Relaxed structures: Ag7Al

In Ag7Al, every Ag atom was replaced by Cu, Pd or Au. Each began in the structure of Ag7Al, and the atoms and the lattice relaxed within its symmetry.

Ag7Al (I4/mmm), relaxed in PBEsol (GPAW):
{"group": "I4/mmm", "cell": {"a": 4.04, "c": 16.121}, "sites": [["Ag", "2a", 0, 0, 0], ["Ag", "4e", 0, 0, 0.2487], ["Ag", "8g", 0, 0.5, 0.1226], ["Al", "2b", 0, 0, 0.5]]}

Cu7Al (I4/mmm), relaxed in r2SCAN (VASP):
{"group": "I4/mmm", "cell": {"a": 3.615, "c": 14.4}, "sites": [["Al", "2b", 0, 0, 0.5], ["Cu", "2a", 0, 0, 0], ["Cu", "4e", 0, 0, 0.2487], ["Cu", "8g", 0, 0.5, 0.1265]]}

Cu7Al (I4/mmm), relaxed in PBEsol (GPAW):
{"group": "I4/mmm", "cell": {"a": 3.619, "c": 14.377}, "sites": [["Al", "2b", 0, 0, 0.5], ["Cu", "2a", 0, 0, 0], ["Cu", "4e", 0, 0, 0.2487], ["Cu", "8g", 0, 0.5, 0.1266]]}

Pd7Al (I4/mmm), relaxed in r2SCAN (VASP):
{"group": "I4/mmm", "cell": {"a": 3.888, "c": 15.595}, "sites": [["Al", "2b", 0, 0, 0.5], ["Pd", "2a", 0, 0, 0], ["Pd", "4e", 0, 0, 0.249], ["Pd", "8g", 0, 0.5, 0.1208]]}

Au7Al (I4/mmm), relaxed in PBEsol (GPAW):
{"group": "I4/mmm", "cell": {"a": 4.08, "c": 16.287}, "sites": [["Al", "2b", 0, 0, 0.5], ["Au", "2a", 0, 0, 0], ["Au", "4e", 0, 0, 0.2472], ["Au", "8g", 0, 0.5, 0.1206]]}

Pd7Al (I4/mmm), held on the lattice of Ag7Al, relaxed in r2SCAN (VASP):
{"group": "I4/mmm", "cell": {"a": 4.085, "c": 16.282}, "sites": [["Al", "2b", 0, 0, 0.5], ["Pd", "2a", 0, 0, 0], ["Pd", "4e", 0, 0, 0.2486], ["Pd", "8g", 0, 0.5, 0.1187]]}

Pd7Al (I4/mmm), held on the lattice of Ag7Al, relaxed in PBEsol (GPAW):
{"group": "I4/mmm", "cell": {"a": 4.039, "c": 16.122}, "sites": [["Al", "2b", 0, 0, 0.5], ["Pd", "2a", 0, 0, 0], ["Pd", "4e", 0, 0, 0.2486], ["Pd", "8g", 0, 0.5, 0.1209]]}
